Relaxed structures: Cu2Al2SeTe3

In Cu2Al2SeTe3, a fraction x of the Cu atoms was replaced by Li. Every composition used one cell of 8 atoms with 2 of these sites, and the atoms and the lattice relaxed.

Cu2Al2SeTe3 (C2), relaxed in CAM-B3LYP:
{"group": "C2", "cell": {"a": 13.166, "b": 5.998, "c": 5.984, "beta": 116.4}, "sites": [["Al", "4c", 0.1204, 0.4763, 0.382], ["Cu", "4c", 0.1206, 0.9995, 0.859], ["Se", "2b", 0, 0.247, 0.5], ["Te", "2a", 0, 0.7335, 0], ["Te", "4c", 0.25, 0.7357, 0.7505]]}

LiCuAl2SeTe3 (P1), relaxed in PBEsol:
8
Lattice="6.53 -3.02 0.0239 6.5215 3.0014 -0.0293 -2.639 -0.0438 5.3541" pbc="T T T"
Te 6.51 1.397 0.037
Cu 11.123 -0.049 0.759
Te 2.649 1.419 1.34
Al 7.102 -0.172 2.055
Se 5.184 -1.55 2.601
Al 3.307 -0.18 3.32
Te 7.826 1.324 4.078
Li -0.735 0.013 4.505

LiCuAl2SeTe3 (P1), relaxed in r2SCAN:
8
Lattice="6.5644 -3.0451 0.0029 6.5572 3.0291 -0.0399 -2.6661 -0.0352 5.4017" pbc="T T T"
Te 6.54 1.384 0.02
Cu 11.177 -0.045 0.732
Te 2.647 1.439 1.369
Al 7.13 -0.169 2.054
Se 5.208 -1.535 2.616
Al 3.325 -0.175 3.335
Te 7.872 1.348 4.06
Li -0.746 0.016 4.555

LiCuAl2SeTe3 (P1), relaxed in CAM-B3LYP:
8
Lattice="6.5733 -3.0624 -0.0158 6.5678 3.0497 -0.0457 -2.6801 -0.0246 5.4336" pbc="T T T"
Te 6.562 1.361 -0.003
Cu 11.183 -0.042 0.703
Te 2.62 1.439 1.397
Al 7.138 -0.159 2.048
Se 5.22 -1.507 2.644
Al 3.327 -0.164 3.346
Te 7.88 1.383 4.024
Li -0.748 0.017 4.601

Li2Al2SeTe3 (C2), relaxed in CAM-B3LYP:
{"group": "C2", "cell": {"a": 13.061, "b": 6.277, "c": 6.194, "beta": 117.08}, "sites": [["Al", "4c", 0.1211, 0.4767, 0.3815], ["Li", "4c", 0.1165, 0.0039, 0.8506], ["Se", "2b", 0, 0.2663, 0.5], ["Te", "2a", 0, 0.7114, 0], ["Te", "4c", 0.2498, 0.7323, 0.7348]]}
